Hf3S4Se2 (P3m1)

Hf3S4Se2 was derived from Hf3S4Se2 (P-3m1; itself made from HfS2 by substitution) by rearranging the S and Se atoms into a pattern of space group P3m1.

Structure relaxed by PBE+D3(BJ) in the program GPAW. Also run on that structure: the hybrid B3LYP (VASP). Relaxed separately: the machine-learned potential PET-MAD-S 1.6+D3(BJ).

Computing times, on virtual CPUs of a shared server
Method | k-points | One run
PBE+D3(BJ) (GPAW) | 8×8×2 | 1.7 min on 2 CPUs
r2SCAN+rVV10 (VASP) | 8×8×2 | not given
B3LYP (VASP) | 5×5×1 | not given
PET-MAD-S 1.6+D3(BJ) | n/a | under 1 s on 1 CPU
One run is the wall time to compute the 9-atom cell from scratch, at fixed geometry with those k-points, plus any analysis of its bands, orbitals and charges, which differs between methods.

The B3LYP k-mesh misses a band edge, which was reached by a step of 0.09 eV along the PBE+D3(BJ) bands. The formation energy's elemental references include the S8 molecule.

The crystal is trigonal (P3m1). Its primitive cell in POSCAR format:
Hf3S4Se2
1.0
1.8212 -3.1544 0
1.8212 3.1544 0
0 0 17.5683
S Se Hf
4 2 3
Direct
0.3333 0.6667 0.9234
0.6667 0.3333 0.0874
0.3333 0.6667 0.5859
0.3333 0.6667 0.2488
0.6667 0.3333 0.4228
0.6667 0.3333 0.76
0 0 0.6666
0 0 0.0055
0 0 0.3294

Property | Method and value
Band gap (eV) | PBE+D3(BJ) gives 0.49, B3LYP gives 1.65
Formation energy (eV/atom) | PBE+D3(BJ) gives −1.579, PET-MAD-S 1.6+D3(BJ) gives −1.781
Volume per atom (Å³) | PBE+D3(BJ) gives 22.43, PET-MAD-S 1.6+D3(BJ) gives 23.21
Bulk modulus (GPa) | PET-MAD-S 1.6+D3(BJ) gives 31

In PBE+D3(BJ) the gap is indirect; the valence edge is mainly Se p and S p; the conduction edge is mainly Hf d.

The measured band gap is 1.664 eV at 300 K (Lin et al., 2022; on samples of about this composition whose sites are disordered), while B3LYP gives 1.65 eV.

At 0 K, PET-MAD-S 1.6+D3(BJ) finds no imaginary vibration in a supercell of 36 atoms.